Relaxed structures: Y2Mo2O7

In Y2Mo2O7, one Mo atom in 8 was replaced by In or Bi. All runs used one cell of 44 atoms, in which the atoms and the lattice relaxed.

In substituting for Mo in Y2Mo2O7 (Fd-3m), 1 in 8, spin-polarized, relaxed in r2SCAN:
44
Lattice="-5.1366 -5.1372 0.0178 -5.1525 5.153 0.002 0.0197 0.0158 -10.2953" pbc="T T T"
O -2.071 0.078 -10.253
O -5.067 3.077 -10.254
O -7.641 2.654 -10.025
Y -6.407 -1.264 -9.002
In -8.985 1.314 -9.002
Y -3.84 1.306 -9.013
Mo -6.416 3.883 -9.011
O -0.039 -0.042 -7.996
O -2.614 -0.465 -7.773
O -5.608 2.534 -7.771
O -4.843 -2.512 -7.666
O -7.66 0.302 -7.665
O -2.582 2.564 -7.726
O -5.085 0.061 -7.276
Y -6.383 -3.827 -6.434
Mo -3.858 -1.275 -6.427
Y -8.974 -1.238 -6.434
Mo -6.421 1.287 -6.427
O -7.735 2.563 -5.583
O -5.119 -2.153 -5.121
O -7.298 0.027 -5.121
O -2.953 -0.012 -5.149
O -5.158 2.191 -5.148
O -5.139 5.158 -5.129
O -2.566 2.581 -4.751
Mo -6.418 -1.272 -3.856
Y -8.994 1.305 -3.856
Mo -3.85 1.296 -3.865
Y -6.425 3.872 -3.864
O -5.135 0.013 -2.977
O -5.537 -2.572 -2.593
O -7.719 -0.389 -2.592
O -2.542 0.401 -2.58
O -7.712 2.589 -2.597
O -4.746 2.605 -2.581
O -10.254 0.045 -2.124
Mo -6.415 -3.831 -1.287
Mo -8.98 -1.268 -1.287
Y -3.862 -1.303 -1.278
Y -6.455 1.283 -1.277
O -2.615 2.536 -0.455
O -5.179 -2.846 -0.047
O -7.999 -0.029 -0.049
O -5.118 0.031 -0.003

In substituting for Mo in Y2Mo2O7 (Fd-3m), 1 in 8, spin-polarized, relaxed in PBEsol:
44
Lattice="-5.1095 -5.1093 0.0176 -5.1264 5.1262 0.0002 0.0178 0.0173 -10.2408" pbc="T T T"
O -2.067 0.08 -10.201
O -5.037 3.069 -10.198
O -7.602 2.644 -9.994
Y -6.378 -1.255 -8.957
In -8.94 1.307 -8.957
Y -3.822 1.299 -8.966
Mo -6.385 3.863 -8.966
O -5.167 5.08 -7.936
O -2.602 -0.459 -7.73
O -5.594 2.514 -7.734
O -2.574 2.55 -7.682
O -4.834 -2.498 -7.624
O -7.619 0.288 -7.623
O -5.06 0.06 -7.243
Y -6.353 -3.81 -6.401
Mo -3.84 -1.269 -6.394
Y -8.924 -1.225 -6.395
Mo -6.388 1.281 -6.392
O -7.689 2.558 -5.548
O -5.096 -2.15 -5.094
O -7.276 0.025 -5.095
O -2.942 -0.005 -5.12
O -5.126 2.181 -5.12
O -5.118 5.132 -5.102
O -2.555 2.569 -4.72
Y -3.824 -3.825 -3.836
Mo -6.385 -1.264 -3.836
Mo -3.83 1.291 -3.845
Y -6.393 3.854 -3.845
O -5.108 0.016 -2.971
O -5.5 -2.553 -2.578
O -7.674 -0.372 -2.578
O -2.534 0.404 -2.571
O -7.672 2.579 -2.587
O -4.721 2.586 -2.57
O -10.208 0.04 -2.125
Mo -6.38 -3.809 -1.279
Mo -8.929 -1.261 -1.281
Y -3.839 -1.296 -1.271
Y -6.423 1.277 -1.276
O -2.599 2.521 -0.447
O -5.151 -2.815 -0.049
O -7.938 -0.03 -0.049
O -5.091 0.034 -0.008

Bi substituting for Mo in Y2Mo2O7 (Fd-3m), 1 in 8, spin-polarized, relaxed in r2SCAN:
44
Lattice="-5.1758 -5.1669 -0.0282 -5.1877 5.179 0.0189 -0.0093 -0.0473 -10.3719" pbc="T T T"
O -2.052 0.121 -10.233
O -5.021 3.045 -10.225
Y -6.613 -1.449 -9.185
Y -3.876 1.139 -9.117
Mo -6.466 3.839 -9.112
Bi -8.941 1.38 -8.931
O -5.218 5.031 -7.972
O -2.672 -0.558 -7.855
O -6.108 2.427 -7.88
O -2.788 2.436 -7.783
O -5.2 -2.381 -7.616
O -7.511 -0.018 -7.647
O -4.914 0.262 -7.137
Y -1.419 1.117 -6.553
Mo -3.958 -1.309 -6.46
Y -8.92 -1.268 -6.394
Mo -6.453 1.25 -6.439
O -2.801 -2.78 -5.85
O -5.159 -5.138 -5.205
O -2.907 -0.109 -5.169
O -5.273 2.265 -5.161
O -7.371 0.053 -5.093
O -5.098 -2.038 -5.04
O -7.734 -2.597 -4.814
Y -3.885 -3.831 -3.983
Mo -6.474 -1.287 -3.861
Mo -3.888 1.283 -3.892
Y -1.216 -1.217 -3.807
O -5.219 0.014 -2.99
O -2.589 -2.583 -2.742
O -5.582 -2.604 -2.608
O -7.81 -0.398 -2.595
O -2.587 0.412 -2.557
O -4.771 2.609 -2.566
O -0.025 -0.019 -2.169
Y -3.95 -1.351 -1.386
Y -6.546 1.241 -1.365
Mo -6.466 -3.864 -1.334
Mo -3.895 3.866 -1.287
O -2.603 2.568 -0.471
O -5.195 -2.907 -0.067
O -8.104 -0.002 -0.056
O -2.433 -2.403 -0.019
O -5.202 -0.023 -0.029

Bi substituting for Mo in Y2Mo2O7 (Fd-3m), 1 in 8, spin-polarized, relaxed in PBEsol:
44
Lattice="-5.1587 -5.1486 -0.0238 -5.1461 5.1361 0.0135 -0.0103 -0.0375 -10.3166" pbc="T T T"
O -2.075 0.108 -10.192
O -4.998 3.054 -10.182
Y -6.581 -1.451 -9.137
Y -3.878 1.152 -9.075
Mo -6.428 3.809 -9.066
Bi -8.881 1.376 -8.862
O -6.041 2.377 -7.861
O -5.182 4.977 -7.936
O -2.657 -0.563 -7.814
O -2.773 2.421 -7.741
O -5.208 -2.39 -7.56
O -7.467 -0.044 -7.592
O -4.881 0.259 -7.142
Y -1.421 1.087 -6.542
Mo -3.948 -1.305 -6.42
Mo -6.416 1.21 -6.396
Y -8.874 -1.284 -6.35
O -2.787 -2.784 -5.914
O -5.153 -5.117 -5.175
O -2.904 -0.115 -5.127
O -7.364 0.037 -5.053
O -5.233 2.227 -5.13
O -5.048 -2.038 -4.988
O -7.695 -2.604 -4.777
Y -3.892 -3.816 -3.942
Mo -3.856 1.269 -3.871
Mo -6.44 -1.292 -3.838
Y -1.195 -1.19 -3.753
O -5.179 0.015 -2.982
O -2.579 -2.564 -2.736
O -5.557 -2.585 -2.583
O -7.741 -0.4 -2.573
O -4.723 2.582 -2.562
O -2.569 0.414 -2.549
O -5.156 -5.143 -2.208
Y -3.926 -1.335 -1.374
Y -6.512 1.212 -1.366
Mo -6.43 -3.845 -1.305
Mo -9.006 -1.302 -1.303
O -2.587 2.547 -0.447
O -5.165 -2.877 -0.057
O -8.04 -0.013 -0.056
O -2.428 -2.397 -0.01
O -5.181 -0.028 -0.037
